Relaxed structures: KPd2O3

Biaxial strain was applied to KPd2O3 in the (0001) plane. Positive strain is tensile. The atoms and the rest of the lattice relaxed, so that the only stress is the imposed one.

KPd2O3 (R-3m), -1% biaxial strain in the (0001) plane, relaxed in PBE (GPAW):
{"group": "R-3m", "cell": {"a": 6.167, "c": 18.679}, "sites": [["K", "6c", 0, 0, 0.1704], ["O", "18h", 0.0006, 0.5003, 0.3882], ["Pd", "3a", 0, 0, 0], ["Pd", "9e", 0, 0.5, 0]]}

KPd2O3 (R-3m), -0.5% biaxial strain in the (0001) plane, relaxed in PBE (GPAW):
{"group": "R-3m", "cell": {"a": 6.198, "c": 18.617}, "sites": [["K", "6c", 0, 0, 0.1705], ["O", "18h", 0.0011, 0.5005, 0.3878], ["Pd", "3a", 0, 0, 0], ["Pd", "9e", 0, 0.5, 0]]}

KPd2O3 (R-3m), +0.5% biaxial strain in the (0001) plane, relaxed in PBE (GPAW):
{"group": "R-3m", "cell": {"a": 6.26, "c": 18.492}, "sites": [["K", "6c", 0, 0, 0.1708], ["O", "18h", 0.002, 0.501, 0.387], ["Pd", "3a", 0, 0, 0], ["Pd", "9e", 0, 0.5, 0]]}

KPd2O3 (R-3m), +1% biaxial strain in the (0001) plane, relaxed in PBE (GPAW):
{"group": "R-3m", "cell": {"a": 6.291, "c": 18.438}, "sites": [["K", "6c", 0, 0, 0.1709], ["O", "18h", 0.0024, 0.5012, 0.3866], ["Pd", "3a", 0, 0, 0], ["Pd", "9e", 0, 0.5, 0]]}

KPd2O3 (R-3m), +1% biaxial strain in the (0001) plane, other dimensions held, relaxed in PBE (GPAW):
{"group": "R-3m", "cell": {"a": 6.291, "c": 18.546}, "sites": [["K", "6c", 0, 0, 0.171], ["O", "18h", 0.0024, 0.5012, 0.3864], ["Pd", "3a", 0, 0, 0], ["Pd", "9e", 0, 0.5, 0]]}
